Crystal record: Hf6Ga2N (P-3m1)

This crystal was built from Hf6In2N (P-3m1) by replacing In by Ga.

How was it computed?
VASP relaxed the cell in r2SCAN, with PBE PAW potentials (N, Ga_d, Hf_pv), a 520 eV cutoff, Gaussian smearing of 0.1 eV. A copy was also relaxed with PBEsol (VASP), the machine-learned potential PET-OMAD-S and TM (VASP).

Computing times, on virtual CPUs of a shared Intel Xeon server
Method | k-points | One run
r2SCAN (VASP) | 6×6×7 | not given
PBEsol (VASP) | 6×6×7 | not given
r2SCAN+D3(BJ) (our DFT code) | 6×6×7 | 3 min on 1 CPU
TM (VASP) | 6×6×7 | not given
PET-OMAD-S | n/a | under 1 s on 1 CPU
One run is the wall time to compute the 9-atom cell from scratch, at fixed geometry with those k-points, plus any analysis of its bands, orbitals and charges, which differs between methods.

Optical values are for the mean permittivity over polarisations, from direct transitions, broadened by 0.1 eV or more, and lack excitons, local fields and phonons. They have a k-mesh of their own (8×8×10), which can leave them a few per cent off. Free electrons have Gaussian fillings of 0.2 eV here, and an assumed damping of 0.1 eV. In tests on known metals, the reflectance of orange or red light was typically 5 points off, but up to 30 in coloured ones such as copper and gold. In tests on known crystals, the index and extinction at 193 nm were typically 0.1 off, and at times 0.6. TM is Tao and Mo's meta-GGA, which comes from an expansion of the density matrix.

What does the calculation predict?
Property | Method and value
Formation energy (eV/atom) | r2SCAN gives −0.646, PBEsol gives −0.647, PET-OMAD-S gives −0.649
Volume per atom (Å³) | r2SCAN gives 18.07, PBEsol gives 17.69, PET-OMAD-S gives 17.76, TM gives 17.85
Reflectance at 589 nm (%) | r2SCAN gives 49.8, PBEsol gives 52.0
Refractive index at 589 nm | r2SCAN gives 3.05, PBEsol gives 3.23
Extinction coefficient at 193 nm | r2SCAN gives 2.18, PBEsol gives 2.16
Bulk modulus (GPa) | PET-OMAD-S gives 122

It has no band gap in r2SCAN, and the states at the Fermi level are mainly Hf d.

What is known of its stability?
At 0 K, PBEsol in our DFT code finds almost no stiffness against one strain, though rVV10 in our DFT code finds no imaginary vibration at the zone centre.

Where are the atoms?
The crystal is trigonal (P-3m1). Its primitive cell in POSCAR format:
Hf6Ga2N
1.0
6.123 0 0
-3.0615 5.3027 0
0 0 5.0087
N Ga Hf
1 2 6
Direct
0 0 0
0.3333 0.6667 0.7535
0.6667 0.3333 0.2465
0.1694 0.8306 0.2558
0.8306 0.1694 0.7442
0.1694 0.3389 0.2558
0.8306 0.6611 0.7442
0.6611 0.8306 0.2558
0.3389 0.1694 0.7442